Monoclinic TiMo3W2PtIr from first principles

This crystal was built from TiMo5PtAl (Pmm2; itself made from Mo3Pt by substitution) by replacing 40% of the Mo by W in an ordered pattern, then replacing Al by Ir.

Method
r2SCAN: meta-GGA DFT (our DFT code), gave the structure
HSE06: hybrid DFT (our DFT code), relaxed for itself
PET-OMat-S: machine-learned potential, relaxed for itself

Computing times, on virtual CPUs of a shared AMD EPYC server
Method | k-points | One run
r2SCAN (our DFT code) | 7×7×7 | 2.3 min on 1 CPU
r2SCAN (GPAW) | 7×7×7 | not given
rMS-RPBEl (VASP) | 7×7×7 | not given
r2SCAN+SOC (our DFT code) | 7×7×7 | 2.5 min on 2 CPUs
HSE06 (our DFT code) | 6×6×6 | 2.4 min on 4 CPUs
PET-OMat-S | n/a | under 1 s on 1 CPU
One run is the wall time to compute the 8-atom cell from scratch, at fixed geometry with those k-points, plus any analysis of its bands, orbitals and charges, which differs between methods.

HSE06 tends to make a metal's bands too wide and its moments too large, so a GGA is often nearer to measurement. The density of states is a broadened average over interpolated bands, and can be 20% or more from the value at the Fermi level itself. The k-mesh alone can make changes of about 3% in the density of states, so its trend here is hardly resolved.

Properties
Property | Method and value
Formation energy (eV/atom) | r2SCAN gives −0.203, HSE06 gives −0.181, PET-OMat-S gives −0.195
Volume per atom (Å³) | r2SCAN gives 15.47, HSE06 gives 15.31, PET-OMat-S gives 15.68
Bulk modulus (GPa) | PET-OMat-S gives 250
Density of states at E_F (states/eV per atom) | r2SCAN gives 0.91, HSE06 gives 0.70

It has no band gap in r2SCAN. It has none in HSE06 either.

Stability
At 0 K, PET-OMat-S finds no imaginary vibration in a supercell of 64 atoms.

Structure
data_TiMo3W2PtIr
_symmetry_space_group_name_H-M 'Pm'
_symmetry_Int_Tables_number 6
_cell_length_a 4.986
_cell_length_b 4.963
_cell_length_c 5.001
_cell_angle_alpha 90
_cell_angle_beta 90.02
_cell_angle_gamma 90
loop_
_atom_site_label
_atom_site_fract_x
_atom_site_fract_y
_atom_site_fract_z
Ir1 0.4811 0.5 0.4973
Ti1 0.2498 0 0.5009
W1 0.7481 0 0.5024
Mo1 0.9931 0.5 0.7454
W2 0.9929 0.5 0.2543
Mo2 0.5098 0.2512 0.998
Pt1 0.0156 0 0.0036